Trigonal Hf2CoCuGe2 from first principles

The starting structure is a calculated one, made by putting other elements into a structure from the Materials Project or the Crystallography Open Database and relaxing it with the learned potential PET-OMat.

The geometry is from r2SCAN (our DFT code, 500 eV cutoff) under symmetry constraints. Values from PBEsol (our DFT code), the hybrid HISS+SOC (our DFT code) and the machine-learned potential MACE-MPA-0 follow a separate relaxation.

Computing times, on virtual CPUs of a shared AMD EPYC server
Method | k-points | One run
r2SCAN (our DFT code) | 10×10×6 | 72 s on 1 CPU
PBEsol (our DFT code) | 10×10×6 | 56 s on 1 CPU
r2SCAN-L (VASP) | 10×10×6 | not given
r2SCAN+rVV10 (our DFT code) | 10×10×6 | 48 s on 1 CPU
HSE06 (our DFT code) | 8×8×5 | 71 s on 4 CPUs
HISS+SOC (our DFT code) | 8×8×5 | 2.9 min on 16 CPUs
MACE-MPA-0 | n/a | under 1 s on 1 CPU
One run is the wall time to compute the 6-atom cell from scratch, at fixed geometry with those k-points, plus any analysis of its bands, orbitals and charges, which differs between methods.

The properties listed below are for a state with no moment on Co. HISS+SOC tends to make a metal's bands too wide and its moments too large, so a GGA is often nearer to measurement. HISS is a doubly range-separated hybrid on PBE, with exact exchange only at middle range. The density of states is a broadened average over interpolated bands, and can be 20% or more from the value at the Fermi level itself.

Trigonal, P3m1 (No. 156), with a = 4.090 Å, c = 6.482 Å
Co 1b (1/3, 2/3, 0.159)
Cu 1c (2/3, 1/3, 0.676)
Ge 1b (1/3, 2/3, 0.768), 1c (2/3, 1/3, 0.255)
Hf 1a (0, 0, 0.004), 1a (0, 0, 0.486)

Property | Method and value
Formation energy (eV/atom) | r2SCAN gives −0.582, PBEsol gives −0.644, MACE-MPA-0 gives −0.570
Volume per atom (Å³) | r2SCAN gives 15.65, PBEsol gives 15.37, HISS+SOC gives 15.46, MACE-MPA-0 gives 15.95
Bulk modulus (GPa) | PBEsol gives 159, MACE-MPA-0 gives 147
Density of states at E_F (states/eV per atom) | r2SCAN gives 0.24, PBEsol gives 0.25, HISS+SOC gives 0.17
Shear modulus (GPa) | PBEsol gives 91, MACE-MPA-0 gives 78
Debye temperature from elasticity (K) | PBEsol gives 378, MACE-MPA-0 gives 353

It has no band gap in r2SCAN, and the states at the Fermi level are mainly Hf d and Co d. It has none in HSE06 or HISS+SOC either.

At 0 K, PBEsol finds no imaginary vibration in a supercell of 192 atoms.